Relaxed structures: SnSiC2

The amount of N in SnSiC2 was varied, by putting it in place of one C atom in cells of 32, 16 and 8 atoms. In each cell the atoms and the lattice relaxed.

N substituting for C in SnSiC2 (P-4m2), 6.25% N, relaxed in PBEsol (VASP):
{"group": "Fmm2", "cell": {"a": 13.137, "b": 13.17, "c": 9.494}, "sites": [["C", "4a", 0, 0, 0.52], ["C", "8b", 0.25, 0.25, 0.0199], ["C", "8c", 0, 0.2477, 0.0193], ["C", "8d", 0.2473, 0, 0.0196], ["C", "16e", 0.1245, 0.1243, 0.2301], ["C", "16e", 0.125, 0.1258, 0.7295], ["N", "4a", 0, 0, 0.0285], ["Si", "8c", 0, 0.1252, 0.1286], ["Si", "8c", 0, 0.1261, 0.6248], ["Si", "16e", 0.2491, 0.125, 0.1251], ["Sn", "8d", 0.1247, 0, 0.8708], ["Sn", "8d", 0.1261, 0, 0.3753], ["Sn", "16e", 0.1251, 0.2497, 0.3741]]}

N substituting for C in SnSiC2 (P-4m2), 12.5% N, relaxed in PBEsol (VASP):
16
Lattice="-4.6545 0 4.6545 -4.6333 0 -4.6333 -0.0106 -4.7554 4.6439" pbc="T T T"
Sn -5.804 -1.185 -1.149
N -4.644 -4.479 0.011
Si -5.819 -3.541 1.186
Sn -8.13 -1.22 1.179
Sn -3.484 -1.185 1.17
C -6.971 -4.568 2.338
C -2.327 -4.587 2.327
C -4.636 -2.575 2.326
Si -3.49 -3.581 3.49
Si -8.123 -3.541 3.49
Sn -5.812 -1.22 3.497
C -2.326 -2.575 4.636
C -4.654 -4.567 4.654
C -6.983 -2.575 4.672
Si -5.819 -3.581 5.819
C -4.672 -2.575 6.983

N substituting for C in SnSiC2 (P-4m2), 25% N, relaxed in PBEsol (VASP):
8
Lattice="4.6101 0 -0.021 0.021 0 -4.6101 2.3155 4.8076 -2.3155" pbc="T T T"
Sn 3.476 3.573 -5.786
N 4.631 0.298 -4.631
C 2.326 2.191 -4.621
Si 3.474 1.215 -3.474
Sn 5.786 3.573 -3.476
C 2.316 0.168 -2.316
C 4.621 2.191 -2.326
Si 1.157 1.215 -1.157
